Relaxed structures: Au2Cu

The Cu and Au atoms of Au2Cu were arranged in different patterns on the sites that they share. All patterns used one cell of 6 atoms, and the atoms and the lattice relaxed.

Au2Cu (Fmmm), I4/mmm order, relaxed in r2SCAN (VASP) (doubtful: two programs disagree under PBEsol):
{"group": "Fmmm", "cell": {"a": 4.05, "b": 4.054, "c": 11.387}, "sites": [["Au", "8i", 0, 0, 0.3455], ["Cu", "4a", 0, 0, 0]]}

Au2Cu (Fmmm), I4/mmm order, relaxed in PBEsol (VASP) (doubtful: two programs disagree under PBEsol):
{"group": "Fmmm", "cell": {"a": 4.009, "b": 4.014, "c": 11.294}, "sites": [["Au", "8i", 0, 0, 0.3445], ["Cu", "4a", 0, 0, 0]]}

Au2Cu (Cmcm), relaxed in r2SCAN (VASP):
{"group": "Cmcm", "cell": {"a": 3.637, "b": 12.375, "c": 4.179}, "sites": [["Au", "4c", 0, 0.2589, 0.75], ["Au", "4c", 0, 0.4233, 0.25], ["Cu", "4c", 0, 0.0809, 0.25]]}

Au2Cu (Cmcm), relaxed in PBEsol (VASP):
{"group": "Cmcm", "cell": {"a": 3.643, "b": 12.198, "c": 4.114}, "sites": [["Au", "4c", 0, 0.2572, 0.75], ["Au", "4c", 0, 0.423, 0.25], ["Cu", "4c", 0, 0.0819, 0.25]]}

Au2Cu (Cmmm), relaxed in r2SCAN (VASP):
{"group": "Cmmm", "cell": {"a": 4.034, "b": 12.006, "c": 3.883}, "sites": [["Au", "2a", 0, 0, 0], ["Au", "2c", 0, 0.5, 0.5], ["Au", "4j", 0, 0.172, 0.5], ["Cu", "4i", 0, 0.3305, 0]]}

Au2Cu (Cmmm), relaxed in PBEsol (VASP):
{"group": "Cmmm", "cell": {"a": 3.98, "b": 11.84, "c": 3.88}, "sites": [["Au", "2a", 0, 0, 0], ["Au", "2c", 0, 0.5, 0.5], ["Au", "4j", 0, 0.1713, 0.5], ["Cu", "4i", 0, 0.3301, 0]]}
